Relaxed structures: Hf3ZrS5Se3

A uniaxial stress strained Hf3ZrS5Se3 along [100]. Positive strain is tensile. Indices refer to the conventional cell of the ordered crystal (Pm). The atoms and the rest of the lattice relaxed, so that the only stress is the imposed one.

Hf3ZrS5Se3 (Pm), +1.5% uniaxial strain along [100], relaxed in PBE+D3(BJ) (VASP):
{"group": "Pm", "cell": {"a": 6.411, "b": 3.642, "c": 11.731, "beta": 90.25}, "sites": [["Hf", "1a", 0.0024, 0, 0.9921], ["Hf", "1b", 0.4973, 0.5, 0.9936], ["Hf", "1b", 0.5005, 0.5, 0.5108], ["S", "1a", 0.3332, 0, 0.115], ["S", "1a", 0.336, 0, 0.63], ["S", "1a", 0.6677, 0, 0.8737], ["S", "1b", 0.1662, 0.5, 0.8721], ["S", "1b", 0.8299, 0.5, 0.6303], ["Se", "1a", 0.664, 0, 0.3712], ["Se", "1b", 0.1692, 0.5, 0.3702], ["Se", "1b", 0.8334, 0.5, 0.1305], ["Zr", "1a", 0.0002, 0, 0.5104]]}

Hf3ZrS5Se3 (Pm), +3% uniaxial strain along [100], relaxed in PBE+D3(BJ) (VASP):
{"group": "Pm", "cell": {"a": 6.505, "b": 3.634, "c": 11.697, "beta": 90.46}, "sites": [["Hf", "1a", 0.0023, 0, 0.9921], ["Hf", "1b", 0.497, 0.5, 0.9935], ["Hf", "1b", 0.5009, 0.5, 0.5106], ["S", "1a", 0.3329, 0, 0.1145], ["S", "1a", 0.3357, 0, 0.6294], ["S", "1a", 0.668, 0, 0.8744], ["S", "1b", 0.1665, 0.5, 0.8726], ["S", "1b", 0.8291, 0.5, 0.6297], ["Se", "1a", 0.6642, 0, 0.3716], ["Se", "1b", 0.1692, 0.5, 0.3708], ["Se", "1b", 0.8334, 0.5, 0.13], ["Zr", "1a", 0.0008, 0, 0.5107]]}

Hf3ZrS5Se3 (Pm), +4.5% uniaxial strain along [100], relaxed in PBE+D3(BJ) (VASP):
{"group": "Pm", "cell": {"a": 6.6, "b": 3.627, "c": 11.659, "beta": 90.64}, "sites": [["Hf", "1a", 0.0022, 0, 0.9921], ["Hf", "1b", 0.4965, 0.5, 0.9934], ["Hf", "1b", 0.5013, 0.5, 0.5105], ["S", "1a", 0.3326, 0, 0.1141], ["S", "1a", 0.3354, 0, 0.6289], ["S", "1a", 0.6683, 0, 0.8751], ["S", "1b", 0.1668, 0.5, 0.873], ["S", "1b", 0.8284, 0.5, 0.6291], ["Se", "1a", 0.6646, 0, 0.3719], ["Se", "1b", 0.1692, 0.5, 0.3712], ["Se", "1b", 0.8332, 0.5, 0.1295], ["Zr", "1a", 0.0014, 0, 0.511]]}

Hf3ZrS5Se3 (Pm), +4.5% uniaxial strain along [100], other dimensions held, relaxed in PBE+D3(BJ) (VASP):
{"group": "Pm", "cell": {"a": 6.6, "b": 3.651, "c": 11.763, "beta": 90.02}, "sites": [["Hf", "1a", 0.0029, 0, 0.0078], ["Hf", "1b", 0.4973, 0.5, 0.0066], ["Hf", "1b", 0.5005, 0.5, 0.4895], ["S", "1a", 0.3314, 0, 0.8875], ["S", "1a", 0.333, 0, 0.3726], ["S", "1a", 0.6709, 0, 0.1235], ["S", "1b", 0.1692, 0.5, 0.1255], ["S", "1b", 0.8259, 0.5, 0.3723], ["Se", "1a", 0.6662, 0, 0.6266], ["Se", "1b", 0.1707, 0.5, 0.6273], ["Se", "1b", 0.8316, 0.5, 0.8718], ["Zr", "1a", 0.0005, 0, 0.489]]}
